Relaxed structures: AgCu2Al2

In AgCu2Al2, every Ag atom was replaced by Ru, Rh or Pt. Each began in the structure of AgCu2Al2, and the atoms and the lattice relaxed within its symmetry.

AgCu2Al2 (Cm), relaxed in PBEsol (our DFT code):
{"group": "Cm", "cell": {"a": 8.882, "b": 3.381, "c": 6.361, "beta": 134.01}, "sites": [["Ag", "2a", 0.2047, 0, 0.6117], ["Al", "2a", 0.0767, 0.5, 0.789], ["Al", "2a", 0.4047, 0, 0.1999], ["Cu", "2a", 0.0172, 0, 0.0248], ["Cu", "2a", 0.2967, 0.5, 0.3746]]}

AgCu2Al2 (Cm), relaxed in mBEEF (VASP):
{"group": "Cm", "cell": {"a": 8.9, "b": 3.351, "c": 6.387, "beta": 133.84}, "sites": [["Ag", "2a", 0.2045, 0, 0.6149], ["Al", "2a", 0.0741, 0.5, 0.7869], ["Al", "2a", 0.4069, 0, 0.201], ["Cu", "2a", 0.0196, 0, 0.0265], ["Cu", "2a", 0.2949, 0.5, 0.3707]]}

AgCu2Al2 (Cm), relaxed in r2SCAN+rVV10+SOC (our DFT code):
{"group": "Cm", "cell": {"a": 8.931, "b": 3.348, "c": 6.384, "beta": 134.03}, "sites": [["Ag", "2a", 0.2053, 0, 0.6115], ["Al", "2a", 0.0772, 0.5, 0.789], ["Al", "2a", 0.4035, 0, 0.1993], ["Cu", "2a", 0.0171, 0, 0.0249], ["Cu", "2a", 0.2969, 0.5, 0.3753]]}

AgCu2Al2 (Cm), relaxed in HSE06 (our DFT code):
{"group": "Cm", "cell": {"a": 9.101, "b": 3.344, "c": 6.492, "beta": 134.15}, "sites": [["Ag", "2a", 0.205, 0, 0.6113], ["Al", "2a", 0.0761, 0.5, 0.7882], ["Al", "2a", 0.4026, 0, 0.198], ["Cu", "2a", 0.0174, 0, 0.0257], ["Cu", "2a", 0.2989, 0.5, 0.3768]]}

RuCu2Al2 (Cm), relaxed in PBEsol (our DFT code):
{"group": "Cm", "cell": {"a": 8.884, "b": 3.245, "c": 6.235, "beta": 134.2}, "sites": [["Al", "2a", 0.0657, 0.5, 0.7664], ["Al", "2a", 0.422, 0, 0.2114], ["Cu", "2a", 0.0186, 0, 0.016], ["Cu", "2a", 0.2892, 0.5, 0.3759], ["Ru", "2a", 0.2045, 0, 0.6304]]}

RuCu2Al2 (Cm), relaxed in r2SCAN+rVV10+SOC (our DFT code):
{"group": "Cm", "cell": {"a": 8.893, "b": 3.239, "c": 6.238, "beta": 134.26}, "sites": [["Al", "2a", 0.0668, 0.5, 0.767], ["Al", "2a", 0.4213, 0, 0.2117], ["Cu", "2a", 0.0187, 0, 0.0157], ["Cu", "2a", 0.289, 0.5, 0.3759], ["Ru", "2a", 0.2043, 0, 0.6297]]}

RuCu2Al2 (Cm), relaxed in HSE06 (our DFT code):
{"group": "Cm", "cell": {"a": 8.879, "b": 3.289, "c": 6.261, "beta": 134.16}, "sites": [["Al", "2a", 0.0626, 0.5, 0.7601], ["Al", "2a", 0.4273, 0, 0.2149], ["Cu", "2a", 0.0186, 0, 0.0135], ["Cu", "2a", 0.2888, 0.5, 0.3784], ["Ru", "2a", 0.2027, 0, 0.6331]]}

RhCu2Al2 (Cm), relaxed in PBEsol (our DFT code):
{"group": "Cm", "cell": {"a": 8.465, "b": 3.538, "c": 5.97, "beta": 133.83}, "sites": [["Al", "2a", 0.0722, 0.5, 0.7745], ["Al", "2a", 0.4217, 0, 0.2105], ["Cu", "2a", 0.0161, 0, 0.0098], ["Cu", "2a", 0.2895, 0.5, 0.3789], ["Rh", "2a", 0.2004, 0, 0.6263]]}

RhCu2Al2 (Cm), relaxed in r2SCAN+rVV10+SOC (our DFT code):
{"group": "Cm", "cell": {"a": 8.465, "b": 3.533, "c": 5.969, "beta": 133.82}, "sites": [["Al", "2a", 0.0733, 0.5, 0.7752], ["Al", "2a", 0.4207, 0, 0.2106], ["Cu", "2a", 0.0162, 0, 0.0098], ["Cu", "2a", 0.2891, 0.5, 0.3782], ["Rh", "2a", 0.2006, 0, 0.6262]]}

RhCu2Al2 (Cm), relaxed in HSE06 (our DFT code):
{"group": "Cm", "cell": {"a": 8.542, "b": 3.551, "c": 6.03, "beta": 133.95}, "sites": [["Al", "2a", 0.0688, 0.5, 0.7679], ["Al", "2a", 0.4255, 0, 0.2123], ["Cu", "2a", 0.0176, 0, 0.0089], ["Cu", "2a", 0.2888, 0.5, 0.3795], ["Rh", "2a", 0.1993, 0, 0.6314]]}

PtCu2Al2 (Cm), relaxed in PBEsol (our DFT code):
{"group": "Cm", "cell": {"a": 8.446, "b": 3.631, "c": 5.99, "beta": 134.01}, "sites": [["Al", "2a", 0.076, 0.5, 0.7824], ["Al", "2a", 0.4183, 0, 0.2084], ["Cu", "2a", 0.0161, 0, 0.012], ["Cu", "2a", 0.2896, 0.5, 0.376], ["Pt", "2a", 0.2, 0, 0.6212]]}

PtCu2Al2 (Cm), relaxed in mBEEF (VASP):
{"group": "Cm", "cell": {"a": 8.397, "b": 3.621, "c": 5.959, "beta": 133.82}, "sites": [["Al", "2a", 0.0745, 0.5, 0.7813], ["Al", "2a", 0.4203, 0, 0.2085], ["Cu", "2a", 0.0146, 0, 0.0108], ["Cu", "2a", 0.2916, 0.5, 0.3782], ["Pt", "2a", 0.199, 0, 0.6213]]}

PtCu2Al2 (Cm), relaxed in r2SCAN+rVV10+SOC (our DFT code):
{"group": "Cm", "cell": {"a": 8.424, "b": 3.638, "c": 5.974, "beta": 134.0}, "sites": [["Al", "2a", 0.077, 0.5, 0.7828], ["Al", "2a", 0.4176, 0, 0.2084], ["Cu", "2a", 0.0159, 0, 0.0116], ["Cu", "2a", 0.2893, 0.5, 0.3758], ["Pt", "2a", 0.2002, 0, 0.6214]]}

PtCu2Al2 (Cm), relaxed in HSE06 (our DFT code):
{"group": "Cm", "cell": {"a": 8.544, "b": 3.62, "c": 6.076, "beta": 134.11}, "sites": [["Al", "2a", 0.0731, 0.5, 0.7771], ["Al", "2a", 0.4213, 0, 0.2105], ["Cu", "2a", 0.0166, 0, 0.0118], ["Cu", "2a", 0.2892, 0.5, 0.3756], ["Pt", "2a", 0.1998, 0, 0.625]]}

RhCu2Al2 (Cm), held on the lattice of AgCu2Al2, relaxed in r2SCAN (our DFT code):
{"group": "Cm", "cell": {"a": 8.96, "b": 3.358, "c": 6.404, "beta": 134.02}, "sites": [["Al", "2a", 0.0674, 0.5, 0.7658], ["Al", "2a", 0.4257, 0, 0.2179], ["Cu", "2a", 0.0172, 0, 0.0142], ["Cu", "2a", 0.2877, 0.5, 0.3727], ["Rh", "2a", 0.2021, 0, 0.6294]]}

RhCu2Al2 (Cm), held on the lattice of AgCu2Al2, relaxed in PBEsol (our DFT code):
{"group": "Cm", "cell": {"a": 8.883, "b": 3.381, "c": 6.361, "beta": 134.01}, "sites": [["Al", "2a", 0.066, 0.5, 0.7653], ["Al", "2a", 0.4262, 0, 0.217], ["Cu", "2a", 0.0173, 0, 0.0141], ["Cu", "2a", 0.2878, 0.5, 0.3731], ["Rh", "2a", 0.2026, 0, 0.6305]]}

RhCu2Al2 (Cm), held on the lattice of AgCu2Al2, relaxed in r2SCAN+rVV10+SOC (our DFT code):
{"group": "Cm", "cell": {"a": 8.931, "b": 3.348, "c": 6.384, "beta": 134.04}, "sites": [["Al", "2a", 0.0677, 0.5, 0.7665], ["Al", "2a", 0.4249, 0, 0.2172], ["Cu", "2a", 0.0172, 0, 0.0146], ["Cu", "2a", 0.2877, 0.5, 0.3728], ["Rh", "2a", 0.2024, 0, 0.629]]}

RhCu2Al2 (Cm), held on the lattice of AgCu2Al2, relaxed in HSE06 (our DFT code):
{"group": "Cm", "cell": {"a": 9.101, "b": 3.343, "c": 6.492, "beta": 134.14}, "sites": [["Al", "2a", 0.066, 0.5, 0.7617], ["Al", "2a", 0.4324, 0, 0.223], ["Cu", "2a", 0.0152, 0, 0.0087], ["Cu", "2a", 0.2881, 0.5, 0.3763], ["Rh", "2a", 0.1982, 0, 0.6303]]}
